Relaxed structures: Zr3Co8In

In Zr3Co8In, the spins of the Co atoms were started parallel, alternating in sign from one plane of Co to the next, or absent. The atoms, the lattice and the sizes of the moments relaxed in each state.

Zr3Co8In (P3m1), spins ferromagnetic, relaxed in r2SCAN:
{"group": "P3m1", "cell": {"a": 4.889, "c": 8.082}, "sites": [["Co", "1c", "2/3", "1/3", 0.436], ["Co", "1c", "2/3", "1/3", 0.9434], ["Co", "3d", 0.0027, 0.5013, 0.195], ["Co", "3d", 0.3312, 0.1656, 0.6896], ["In", "1b", "1/3", "2/3", 0.8868], ["Zr", "1a", 0, 0, 0.0004], ["Zr", "1a", 0, 0, 0.3767], ["Zr", "1b", "1/3", "2/3", 0.5172]]}

Zr3Co8In (P3m1), spins ferromagnetic, relaxed in PBEsol:
{"group": "P3m1", "cell": {"a": 4.808, "c": 7.89}, "sites": [["Co", "1c", "2/3", "1/3", 0.4375], ["Co", "1c", "2/3", "1/3", 0.9407], ["Co", "3d", 0.0035, 0.5017, 0.1945], ["Co", "3d", 0.3321, 0.166, 0.6904], ["In", "1b", "1/3", "2/3", 0.8863], ["Zr", "1a", 0, 0, 0.374], ["Zr", "1a", 0, 0, 0.9996], ["Zr", "1b", "1/3", "2/3", 0.522]]}

Zr3Co8In (P3m1), no spin, relaxed in r2SCAN:
{"group": "P3m1", "cell": {"a": 4.824, "c": 7.914}, "sites": [["Co", "1c", "2/3", "1/3", 0.4378], ["Co", "1c", "2/3", "1/3", 0.9409], ["Co", "3d", 0.0019, 0.501, 0.194], ["Co", "3d", 0.3337, 0.1668, 0.6903], ["In", "1b", "1/3", "2/3", 0.8865], ["Zr", "1a", 0, 0, 0.3735], ["Zr", "1a", 0, 0, 0.9992], ["Zr", "1b", "1/3", "2/3", 0.5237]]}

Zr3Co8In (P3m1), no spin, relaxed in PBEsol:
{"group": "P3m1", "cell": {"a": 4.802, "c": 7.864}, "sites": [["Co", "1c", "2/3", "1/3", 0.4381], ["Co", "1c", "2/3", "1/3", 0.9415], ["Co", "3d", 0.002, 0.501, 0.1943], ["Co", "3d", 0.3328, 0.1664, 0.6899], ["In", "1b", "1/3", "2/3", 0.8864], ["Zr", "1a", 0, 0, 0.374], ["Zr", "1a", 0, 0, 0.9995], ["Zr", "1b", "1/3", "2/3", 0.5225]]}
